Crystal record: Na2MnNb2O7 (Cmcm)

The starting structure is that of Li2CaTa2O7 (Cmcm), with Ca replaced by Mn, Li replaced by Na, and Ta replaced by Nb.

VASP relaxed the atoms and the lattice in PBE+U, with PBE PAW potentials (O, Na_pv, Mn_pv, Nb_pv), a 520 eV cutoff, Gaussian smearing of 0.05 eV, U = 3.9 eV on Mn d and 4×4×4 k-points along the computed cell's own vectors. r2SCAN was run once at that geometry, with no U, from the same starting spins. The spins are collinear and spin–orbit coupling is left out, so no moment has an orbital part. An atom's moment is the part within a sphere round it, so the atoms' moments needn't add up to the cell's. In a test, such moments on V to Ni lay typically 0.2 to 0.4 μB from measured ordered moments. In a test, a search of spin orders like the one below ended with antiparallel spins for three in four known antiferromagnets, and with parallel ones for seven in eight ferromagnets.

Computing times, on virtual CPUs of a shared Intel Xeon server
Method | k-points | Work | Runs | Total CPU time
PBE+U (VASP) | 4×4×4 | 1 cell of 24 atoms, relaxed | 5 | 2.7 h
r2SCAN (VASP) | 4×4×4 | 1 cell of 24 atoms, fixed geometry | 1 | 67 min
A total includes any relaxation, mostly from another method's geometry, and further runs for band edges, spin states, other properties or references, whose cells and meshes can differ.

A machine-learned potential finds that the relaxed structure, once disturbed, distorts and gains about 18 meV per atom or more. The PBE+U formation energy is against the pure elements, each relaxed by the same method but with no U on Mn. It includes the fitted corrections of Wang et al. (2021) that the Materials Project uses: −0.687 eV for each O and −1.668 eV for each Mn. In a test on known compounds, such values lay typically 0.05 eV per atom from measured enthalpies, and over 0.18 in one case of ten. It doesn't show whether the crystal is stable against other compounds.

The crystal is orthorhombic (Cmcm). Its 24-atom cell in JSON:
{"lattice_angstrom": [[9.9156, -2.7296, 0.0], [9.9156, 2.7296, 0.0], [0.0, 0.0, 5.7321]], "species": ["O", "O", "O", "O", "O", "O", "O", "O", "O", "O", "O", "O", "O", "O", "Na", "Na", "Na", "Na", "Mn", "Mn", "Nb", "Nb", "Nb", "Nb"], "fractional": [[0.3881, 0.6119, 0.25], [0.6119, 0.3881, 0.75], [0.9874, 0.6235, 0.25], [0.6235, 0.9874, 0.75], [0.0126, 0.3765, 0.75], [0.3765, 0.0126, 0.25], [0.3854, 0.3854, 0.5], [0.3854, 0.3854, 0.0], [0.6146, 0.6146, 0.5], [0.6146, 0.6146, 0.0], [0.9305, 0.9305, 0.5], [0.9305, 0.9305, 0.0], [0.0695, 0.0695, 0.5], [0.0695, 0.0695, 0.0], [0.7318, 0.7318, 0.5], [0.7318, 0.7318, 0.0], [0.2682, 0.2682, 0.5], [0.2682, 0.2682, 0.0], [0.7748, 0.2252, 0.25], [0.2252, 0.7748, 0.75], [0.1521, 0.646, 0.25], [0.646, 0.1521, 0.75], [0.8479, 0.354, 0.75], [0.354, 0.8479, 0.25]]}

Spin moments in μB, in the same order of atoms:
PBE+U: −0.01 0.01 0.00 0.00 0.00 0.00 0.00 0.00 0.00 0.00 0.00 0.00 0.00 0.00 0.00 0.00 0.00 0.00 4.64 −4.64 0.00 0.00 0.00 0.00
r2SCAN: 0.00 0.00 0.00 0.00 0.00 0.00 0.00 0.00 0.00 0.00 0.00 0.00 0.00 0.00 0.00 0.00 0.00 0.00 4.56 −4.56 0.00 0.00 0.00 0.00

Property | Method and value
Net spin moment of the 24-atom cell | PBE+U gives 0.00 μB, r2SCAN gives 0.00 μB
Formation energy | PBE+U gives −2.599 eV/atom
Volume | PBE+U gives 12.93 Å³ per atom

In PBE+U the state given has antiparallel spins that cancel, and a gap at the computed k-points. Its spins started with sizes of 5 μB on Mn. The crystal was first relaxed from a start with parallel spins, and one other pattern of signs was then tried at that geometry. That lay 6 meV per atom of Mn below the first state, so it was relaxed in its turn and is the one given. The first had parallel spins, with a net moment of 10.00 μB for this cell. So small a difference leaves the true order open. The relaxation kept the symmetry of the atoms and their starting spins. Any distortions of under 0.02 Å were then averaged out.